Relaxed structures: HoCoC

Hydrostatic pressure was applied to HoCoC. The atoms and the lattice relaxed at each pressure.

HoCoC (P42/mmc), spin-polarized, relaxed in PBEsol (VASP):
{"group": "P4_2/mmc", "cell": {"a": 3.573, "c": 6.777}, "sites": [["C", "2c", 0, 0.5, 0], ["Co", "2b", 0.5, 0.5, 0], ["Ho", "2e", 0, 0, 0.25]]}

HoCoC (P42/mmc), spin-polarized, relaxed in r2SCAN (VASP):
{"group": "P4_2/mmc", "cell": {"a": 3.61, "c": 6.928}, "sites": [["C", "2c", 0, 0.5, 0], ["Co", "2b", 0.5, 0.5, 0], ["Ho", "2e", 0, 0, 0.25]]}

HoCoC (P42/mmc), at 2.5 GPa, spin-polarized, relaxed in PBEsol (VASP):
{"group": "P4_2/mmc", "cell": {"a": 3.56, "c": 6.705}, "sites": [["C", "2c", 0, 0.5, 0], ["Co", "2b", 0.5, 0.5, 0], ["Ho", "2e", 0, 0, 0.25]]}

HoCoC (P42/mmc), at 2.5 GPa, spin-polarized, relaxed in r2SCAN (VASP):
{"group": "P4_2/mmc", "cell": {"a": 3.593, "c": 6.86}, "sites": [["C", "2c", 0, 0.5, 0], ["Co", "2b", 0.5, 0.5, 0], ["Ho", "2e", 0, 0, 0.25]]}

HoCoC (P42/mmc), at 5 GPa, spin-polarized, relaxed in PBEsol (VASP):
{"group": "P4_2/mmc", "cell": {"a": 3.547, "c": 6.645}, "sites": [["C", "2c", 0, 0.5, 0], ["Co", "2b", 0.5, 0.5, 0], ["Ho", "2e", 0, 0, 0.25]]}

HoCoC (P42/mmc), at 5 GPa, spin-polarized, relaxed in r2SCAN (VASP):
{"group": "P4_2/mmc", "cell": {"a": 3.578, "c": 6.791}, "sites": [["C", "2c", 0, 0.5, 0], ["Co", "2b", 0.5, 0.5, 0], ["Ho", "2e", 0, 0, 0.25]]}
